Sc4ZrN4 (I4/m)

The starting structure is a calculated one from the Alexandria database (agm006044901).

Method
Our DFT code relaxed the cell in r2SCAN, with our DFT code's soft PAW datasets, plane waves to 500 eV, Gaussian smearing of 0.1 eV. A copy was also relaxed with PBEsol (our DFT code) and the machine-learned potential PET-MAD-S 1.6.

Computing times, on virtual CPUs of a shared AMD EPYC server
Method | k-points | One run
r2SCAN (our DFT code) | 7×7×7 | 38 s on 1 CPU
r2SCAN (VASP) | 7×7×7 | not given
PBEsol (our DFT code) | 7×7×7 | 23 s on 1 CPU
r2SCAN (our DFT code, second run) | 7×7×7 | 22 s on 1 CPU
HISS (our DFT code) | 7×7×7 | 48 s on 4 CPUs
HSE06 (our DFT code) | 7×7×7 | 49 s on 4 CPUs
PET-MAD-S 1.6 | n/a | under 1 s on 1 CPU
One run is the wall time to compute the 9-atom cell from scratch, at fixed geometry with those k-points, plus any analysis of its bands, orbitals and charges, which differs between methods.

The density of states is a broadened average over interpolated bands, and can be 20% or more from the value at the Fermi level itself.

Structure
Tetragonal, I4/m (No. 87), with a = 7.193 Å, c = 4.500 Å
N 8h (0.098, 0.297, 0)
Sc 8h (0.391, 0.187, 0)
Zr 2a (0, 0, 0)

Properties
Formation energy (eV/atom): r2SCAN gives −1.913, PBEsol gives −1.842, PET-MAD-S 1.6 gives −1.962
Volume per atom (Å³): r2SCAN gives 12.93, PBEsol gives 12.64, PET-MAD-S 1.6 gives 12.86
Bulk modulus (GPa): PBEsol gives 179, PET-MAD-S 1.6 gives 170
Density of states at E_F (states/eV per atom): r2SCAN gives 0.31, PBEsol gives 0.30
Shear modulus (GPa): PBEsol gives 127, PET-MAD-S 1.6 gives 138
Debye temperature from elasticity (K): PBEsol gives 728, PET-MAD-S 1.6 gives 758
Highest phonon at Γ (cm⁻¹): PBEsol gives 545, PET-MAD-S 1.6 gives 571

It has no band gap in r2SCAN, and the states at the Fermi level are mainly Sc d and Zr d. It has none in HISS or HSE06 either.

Stability
At 0 K, PBEsol finds no imaginary vibration at the zone centre.